Relaxed structures: Ta2NbN3

A uniaxial stress strained Ta2NbN3 along [010]. Positive strain is tensile. Indices refer to the conventional cell of the ordered crystal (Imm2). On the hexagonal axes of the simpler crystal in which Nb and Ta aren't told apart, [010] is of the type <0001>. The atoms and the rest of the lattice relaxed, so that the only stress is the imposed one.

Ta2NbN3 (Imm2), -0.75% uniaxial strain along [010], relaxed in PBEsol (VASP):
{"group": "Imm2", "cell": {"a": 2.933, "b": 17.078, "c": 5.079}, "sites": [["N", "4d", 0, 0.083, 0.6685], ["N", "4d", 0, 0.2502, 0.6666], ["N", "4d", 0, 0.4166, 0.6649], ["Nb", "4d", 0, 0.3335, 0.0008], ["Ta", "2a", 0, 0, 0.0001], ["Ta", "2b", 0, 0.5, 0], ["Ta", "4d", 0, 0.167, 0.9992]]}

Ta2NbN3 (Imm2), -1.5% uniaxial strain along [010], relaxed in PBEsol (VASP):
{"group": "Imm2", "cell": {"a": 2.937, "b": 16.949, "c": 5.087}, "sites": [["N", "4d", 0, 0.0834, 0.6648], ["N", "4d", 0, 0.2498, 0.6666], ["N", "4d", 0, 0.417, 0.6685], ["Nb", "4d", 0, 0.1665, 0.0008], ["Ta", "2a", 0, 0, 0], ["Ta", "2b", 0, 0.5, 0.0001], ["Ta", "4d", 0, 0.333, 0.9992]]}

Ta2NbN3 (Imm2), -2.25% uniaxial strain along [010], relaxed in PBEsol (VASP):
{"group": "Imm2", "cell": {"a": 2.941, "b": 16.82, "c": 5.094}, "sites": [["N", "4d", 0, 0.0834, 0.6648], ["N", "4d", 0, 0.2498, 0.6666], ["N", "4d", 0, 0.417, 0.6685], ["Nb", "4d", 0, 0.1665, 0.0008], ["Ta", "2a", 0, 0, 0], ["Ta", "2b", 0, 0.5, 0.0001], ["Ta", "4d", 0, 0.333, 0.9992]]}

Ta2NbN3 (Imm2), -2.25% uniaxial strain along [010], other dimensions held, relaxed in PBEsol (VASP):
{"group": "Imm2", "cell": {"a": 2.929, "b": 16.82, "c": 5.072}, "sites": [["N", "4d", 0, 0.083, 0.6685], ["N", "4d", 0, 0.2502, 0.6667], ["N", "4d", 0, 0.4166, 0.6649], ["Nb", "4d", 0, 0.3335, 0.0008], ["Ta", "2a", 0, 0, 0.0001], ["Ta", "2b", 0, 0.5, 0], ["Ta", "4d", 0, 0.167, 0.9992]]}
